Crystal record: Sc2NbVSi4 (Pm)

Sc2NbVSi4 was built from ScVSi2 (Pmn21; itself made from TiSi by substitution) by making a 1 + 1 superlattice of V and Nb (001) planes (on the ordered crystal's own axes).

Method
VASP relaxed the cell in PBE, with PBE PAW potentials (Si, Sc_sv, V_sv, Nb_sv), a 500 eV cutoff, Gaussian smearing of 0.1 eV. A copy was also relaxed with the machine-learned potential PET-OMAD-S.

Computing times, on virtual CPUs of a shared server
Method | k-points | One run
PBE (VASP) | 10×7×5 | not given
TPSS (Quantum ESPRESSO) | 10×7×5 | 8.2 min on 12 CPUs
PET-OMAD-S | n/a | under 1 s on 1 CPU
One run is the wall time to compute the 8-atom cell from scratch, at fixed geometry with those k-points, plus any analysis of its bands, orbitals and charges, which differs between methods.

The density of states is a broadened average over interpolated bands, and can be 20% or more from the value at the Fermi level itself.

Structure
The crystal is monoclinic (Pm). Its primitive cell in POSCAR format:
Sc2NbVSi4
1.0
-3.6532 0 0
0 -0.0181 -5.1235
0 -6.8702 -0.0241
Si Sc Nb V
4 2 1 1
Direct
0 0.8644 0.7792
0.5 0.1436 0.688
0.5 0.3513 0.2284
0 0.6467 0.303
0 0.3743 0.9241
0.5 0.8729 0.0759
0.5 0.6255 0.5683
0 0.1213 0.433

Properties
Formation energy (eV/atom): PBE gives −0.659, PET-OMAD-S gives −0.726
Volume per atom (Å³): PBE gives 16.07, PET-OMAD-S gives 15.61
Bulk modulus (GPa): PET-OMAD-S gives 134
Density of states within 0.4 eV of E_F (states/eV per atom): PBE gives 0.46

It has no band gap in PBE, and the states at the Fermi level are mainly V d and Nb d.

Stability
At 0 K, PET-OMAD-S finds no imaginary vibration in a supercell of 64 atoms.